Relaxed structures: SrZrSe3

In SrZrSe3, a fraction x of the Sr atoms was replaced by Pb. Every composition used one cell of 20 atoms with 4 of these sites, and the atoms and the lattice relaxed.

Sr3PbZr4Se12 (Pm), relaxed in PBEsol (VASP):
{"group": "Pm", "cell": {"a": 8.822, "b": 3.923, "c": 14.418, "beta": 90.18}, "sites": [["Pb", "1a", 0.5427, 0, 0.6799], ["Se", "1a", 0.2117, 0, 0.2204], ["Se", "1a", 0.3449, 0, 0.4907], ["Se", "1a", 0.4758, 0, 0.8902], ["Se", "1a", 0.7122, 0, 0.2794], ["Se", "1a", 0.8425, 0, 0.0116], ["Se", "1a", 0.9764, 0, 0.6102], ["Se", "1b", 0.0284, 0.5, 0.3889], ["Se", "1b", 0.1608, 0.5, 0.9883], ["Se", "1b", 0.2904, 0.5, 0.719], ["Se", "1b", 0.5275, 0.5, 0.1098], ["Se", "1b", 0.6627, 0.5, 0.5106], ["Se", "1b", 0.7851, 0.5, 0.7785], ["Sr", "1a", 0.0572, 0, 0.8242], ["Sr", "1b", 0.4424, 0.5, 0.3237], ["Sr", "1b", 0.9399, 0.5, 0.1769], ["Zr", "1a", 0.334, 0, 0.0581], ["Zr", "1a", 0.8322, 0, 0.4431], ["Zr", "1b", 0.1641, 0.5, 0.5542], ["Zr", "1b", 0.6691, 0.5, 0.9423]]}

SrPbZr2Se6 (Pmn21), relaxed in PBEsol (VASP):
{"group": "Pmn2_1", "cell": {"a": 3.91, "b": 8.887, "c": 14.378}, "sites": [["Pb", "2a", 0, 0.7873, 0.8206], ["Se", "2a", 0, 0.089, 0.4886], ["Se", "2a", 0, 0.2262, 0.89], ["Se", "2a", 0, 0.464, 0.2801], ["Se", "2a", 0, 0.5931, 0.0103], ["Se", "2a", 0, 0.725, 0.6108], ["Se", "2a", 0, 0.9698, 0.2225], ["Sr", "2a", 0, 0.2993, 0.6749], ["Zr", "2a", 0, 0.0802, 0.0566], ["Zr", "2a", 0, 0.5871, 0.4457]]}

SrPb3Zr4Se12 (Pm), relaxed in PBEsol (VASP):
{"group": "Pm", "cell": {"a": 9.129, "b": 3.903, "c": 14.399, "beta": 90.28}, "sites": [["Pb", "1a", 0.4908, 0, 0.6665], ["Pb", "1a", 0.9976, 0, 0.8359], ["Pb", "1b", 0.497, 0.5, 0.3184], ["Se", "1a", 0.2287, 0, 0.2234], ["Se", "1a", 0.3392, 0, 0.4845], ["Se", "1a", 0.4844, 0, 0.892], ["Se", "1a", 0.7308, 0, 0.2772], ["Se", "1a", 0.8413, 0, 0.0164], ["Se", "1a", 0.9849, 0, 0.6099], ["Se", "1b", 0.023, 0.5, 0.3893], ["Se", "1b", 0.1656, 0.5, 0.9885], ["Se", "1b", 0.2781, 0.5, 0.7195], ["Se", "1b", 0.5217, 0.5, 0.1097], ["Se", "1b", 0.6641, 0.5, 0.5075], ["Se", "1b", 0.7826, 0.5, 0.7825], ["Sr", "1b", 0.972, 0.5, 0.1739], ["Zr", "1a", 0.3302, 0, 0.0581], ["Zr", "1a", 0.8392, 0, 0.4489], ["Zr", "1b", 0.1668, 0.5, 0.5509], ["Zr", "1b", 0.6619, 0.5, 0.9471]]}
